Relaxed structures: Ta3W2N5

One point defect at a time was put into Ta3W2N5: N vacancy (site 1 of 3); N vacancy (site 3 of 3); Ta vacancy (site 1 of 2). The perfect cell has 40 atoms. Its lattice was held, and the atoms relaxed.

A neutral N vacancy (site 1 of 3) in Ta3W2N5 (P-6m2), 40-atom cell, relaxed in r2SCAN:
{"group": "P3m1", "cell": {"a": 5.819, "c": 14.363}, "sites": [["N", "1a", 0, 0, 0.0001], ["N", "1a", 0, 0, 0.2023], ["N", "1a", 0, 0, 0.3974], ["N", "1a", 0, 0, 0.7949], ["N", "3d", 0.0002, 0.5001, 0.6033], ["N", "3d", 0.0006, 0.5003, 0.0002], ["N", "3d", 0.0008, 0.5004, 0.2026], ["N", "3d", 0.5006, 0.0012, 0.396], ["N", "3d", 0.5029, 0.0058, 0.7984], ["Ta", "1c", "2/3", "1/3", 0.101], ["Ta", "1c", "2/3", "1/3", 0.5008], ["Ta", "1c", "2/3", "1/3", 0.8992], ["Ta", "3d", 0.1658, 0.3317, 0.5018], ["Ta", "3d", 0.1666, 0.3333, 0.8985], ["Ta", "3d", 0.1667, 0.3335, 0.1007], ["W", "1c", "2/3", "1/3", 0.3004], ["W", "1c", "2/3", "1/3", 0.7004], ["W", "3d", 0.1653, 0.3306, 0.6981], ["W", "3d", 0.1662, 0.3323, 0.3011]]}

A neutral N vacancy (site 1 of 3) in Ta3W2N5 (P-6m2), 40-atom cell, relaxed in PBEsol:
{"group": "P3m1", "cell": {"a": 5.791, "c": 14.311}, "sites": [["N", "1a", 0, 0, 0.2024], ["N", "1a", 0, 0, 0.3984], ["N", "1a", 0, 0, 0.7946], ["N", "1a", 0, 0, 0], ["N", "3d", 0.0003, 0.5001, 0.6032], ["N", "3d", 0.0008, 0.5004, 0.0001], ["N", "3d", 0.0008, 0.5004, 0.2024], ["N", "3d", 0.5006, 0.0012, 0.3965], ["N", "3d", 0.5024, 0.0048, 0.7982], ["Ta", "1c", "2/3", "1/3", 0.101], ["Ta", "1c", "2/3", "1/3", 0.5008], ["Ta", "1c", "2/3", "1/3", 0.8992], ["Ta", "3d", 0.1662, 0.3324, 0.5013], ["Ta", "3d", 0.1667, 0.3334, 0.8985], ["Ta", "3d", 0.1667, 0.3335, 0.1007], ["W", "1c", "2/3", "1/3", 0.3003], ["W", "1c", "2/3", "1/3", 0.7005], ["W", "3d", 0.1656, 0.3312, 0.6984], ["W", "3d", 0.1665, 0.333, 0.3011]]}

A neutral N vacancy (site 1 of 3) in Ta3W2N5 (P-6m2), 40-atom cell, relaxed in r2SCAN+SOC:
{"group": "P3m1", "cell": {"a": 5.817, "c": 14.367}, "sites": [["N", "1a", 0, 0, 0.2021], ["N", "1a", 0, 0, 0.3977], ["N", "1a", 0, 0, 0.7951], ["N", "1a", 0, 0, 0.9999], ["N", "3d", 0.0004, 0.5002, 0.6033], ["N", "3d", 0.0007, 0.5003, 0], ["N", "3d", 0.0008, 0.5004, 0.2022], ["N", "3d", 0.5006, 0.0012, 0.3965], ["N", "3d", 0.5027, 0.0054, 0.7984], ["Ta", "1c", "2/3", "1/3", 0.1009], ["Ta", "1c", "2/3", "1/3", 0.5009], ["Ta", "1c", "2/3", "1/3", 0.8992], ["Ta", "3d", 0.1658, 0.3317, 0.5017], ["Ta", "3d", 0.1667, 0.3333, 0.8985], ["Ta", "3d", 0.1667, 0.3334, 0.1006], ["W", "1c", "2/3", "1/3", 0.3003], ["W", "1c", "2/3", "1/3", 0.7004], ["W", "3d", 0.1653, 0.3307, 0.6983], ["W", "3d", 0.1663, 0.3326, 0.301]]}

A neutral N vacancy (site 3 of 3) in Ta3W2N5 (P-6m2), 40-atom cell, relaxed in r2SCAN:
{"group": "P-6m2", "cell": {"a": 5.819, "c": 14.363}, "sites": [["N", "2g", 0, 0, 0.2037], ["N", "2g", 0, 0, 0.3991], ["N", "3j", 0.5002, 0.0005, 0], ["N", "6n", 0.0004, 0.5002, 0.399], ["N", "6n", 0.5004, 0.0008, 0.2051], ["Ta", "1f", "2/3", "1/3", 0.5], ["Ta", "2i", "2/3", "1/3", 0.1004], ["Ta", "3k", 0.1667, 0.3334, 0.5], ["Ta", "6n", 0.1669, 0.3337, 0.1003], ["W", "2i", "2/3", "1/3", 0.301], ["W", "6n", 0.1673, 0.3347, 0.3003]]}

A neutral N vacancy (site 3 of 3) in Ta3W2N5 (P-6m2), 40-atom cell, relaxed in PBEsol:
{"group": "P-6m2", "cell": {"a": 5.791, "c": 14.311}, "sites": [["N", "2g", 0, 0, 0.2023], ["N", "2g", 0, 0, 0.3989], ["N", "3j", 0.5003, 0.0006, 0], ["N", "6n", 0.0006, 0.5003, 0.3988], ["N", "6n", 0.5001, 0.0002, 0.2045], ["Ta", "1f", "2/3", "1/3", 0.5], ["Ta", "2i", "2/3", "1/3", 0.1006], ["Ta", "3k", 0.1667, 0.3334, 0.5], ["Ta", "6n", 0.167, 0.3341, 0.1004], ["W", "2i", "2/3", "1/3", 0.301], ["W", "6n", 0.1669, 0.3339, 0.3002]]}

A neutral N vacancy (site 3 of 3) in Ta3W2N5 (P-6m2), 40-atom cell, relaxed in r2SCAN+SOC:
{"group": "P-6m2", "cell": {"a": 5.817, "c": 14.367}, "sites": [["N", "2g", 0, 0, 0.2034], ["N", "2g", 0, 0, 0.3992], ["N", "3j", 0.5, 0.0001, 0], ["N", "6n", 0.0006, 0.5003, 0.3991], ["N", "6n", 0.5003, 0.0006, 0.2047], ["Ta", "1f", "2/3", "1/3", 0.5], ["Ta", "2i", "2/3", "1/3", 0.1004], ["Ta", "3k", 0.1667, 0.3334, 0.5], ["Ta", "6n", 0.1668, 0.3336, 0.1004], ["W", "2i", "2/3", "1/3", 0.3009], ["W", "6n", 0.167, 0.3341, 0.3003]]}

A neutral Ta vacancy (site 1 of 2) in Ta3W2N5 (P-6m2), 40-atom cell, relaxed in r2SCAN:
{"group": "P3m1", "cell": {"a": 5.819, "c": 14.363}, "sites": [["N", "1a", 0, 0, 0.2055], ["N", "1a", 0, 0, 0.3985], ["N", "1a", 0, 0, 0.6022], ["N", "1a", 0, 0, 0.7998], ["N", "1a", 0, 0, 0.9988], ["N", "3d", 0.0028, 0.5014, 0.792], ["N", "3d", 0.0096, 0.5048, 0.0038], ["N", "3d", 0.5004, 0.0008, 0.6013], ["N", "3d", 0.5011, 0.0023, 0.3994], ["N", "3d", 0.5012, 0.0025, 0.2023], ["Ta", "1c", "2/3", "1/3", 0.0926], ["Ta", "1c", "2/3", "1/3", 0.5015], ["Ta", "3d", 0.1669, 0.3337, 0.5001], ["Ta", "3d", 0.168, 0.336, 0.1], ["Ta", "3d", 0.1701, 0.3403, 0.8999], ["W", "1c", "2/3", "1/3", 0.2989], ["W", "1c", "2/3", "1/3", 0.7054], ["W", "3d", 0.1693, 0.3386, 0.7004], ["W", "3d", 0.1704, 0.3407, 0.3002]]}

A neutral Ta vacancy (site 1 of 2) in Ta3W2N5 (P-6m2), 40-atom cell, relaxed in PBEsol:
{"group": "P3m1", "cell": {"a": 5.791, "c": 14.311}, "sites": [["N", "1a", 0, 0, 0.2045], ["N", "1a", 0, 0, 0.3987], ["N", "1a", 0, 0, 0.6024], ["N", "1a", 0, 0, 0.8004], ["N", "1a", 0, 0, 0.9983], ["N", "3d", 0.0026, 0.5013, 0.7927], ["N", "3d", 0.0093, 0.5046, 0.0034], ["N", "3d", 0.5004, 0.0008, 0.6013], ["N", "3d", 0.5005, 0.0009, 0.3991], ["N", "3d", 0.5006, 0.0013, 0.2022], ["Ta", "1c", "2/3", "1/3", 0.0933], ["Ta", "1c", "2/3", "1/3", 0.5011], ["Ta", "3d", 0.1669, 0.3338, 0.5002], ["Ta", "3d", 0.1681, 0.3361, 0.0999], ["Ta", "3d", 0.1702, 0.3405, 0.8998], ["W", "1c", "2/3", "1/3", 0.299], ["W", "1c", "2/3", "1/3", 0.7053], ["W", "3d", 0.1679, 0.3358, 0.3002], ["W", "3d", 0.1693, 0.3387, 0.7004]]}

A neutral Ta vacancy (site 1 of 2) in Ta3W2N5 (P-6m2), 40-atom cell, relaxed in r2SCAN+SOC:
{"group": "P3m1", "cell": {"a": 5.817, "c": 14.367}, "sites": [["N", "1a", 0, 0, 0.2049], ["N", "1a", 0, 0, 0.3988], ["N", "1a", 0, 0, 0.6023], ["N", "1a", 0, 0, 0.8], ["N", "1a", 0, 0, 0.9986], ["N", "3d", 0.0029, 0.5015, 0.7924], ["N", "3d", 0.0094, 0.5047, 0.0036], ["N", "3d", 0.5004, 0.0008, 0.6015], ["N", "3d", 0.5008, 0.0016, 0.3993], ["N", "3d", 0.501, 0.002, 0.2021], ["Ta", "1c", "2/3", "1/3", 0.0926], ["Ta", "1c", "2/3", "1/3", 0.5013], ["Ta", "3d", 0.1668, 0.3336, 0.5002], ["Ta", "3d", 0.168, 0.336, 0.0999], ["Ta", "3d", 0.1702, 0.3405, 0.8999], ["W", "1c", "2/3", "1/3", 0.2988], ["W", "1c", "2/3", "1/3", 0.7053], ["W", "3d", 0.1692, 0.3385, 0.7005], ["W", "3d", 0.1693, 0.3386, 0.3001]]}
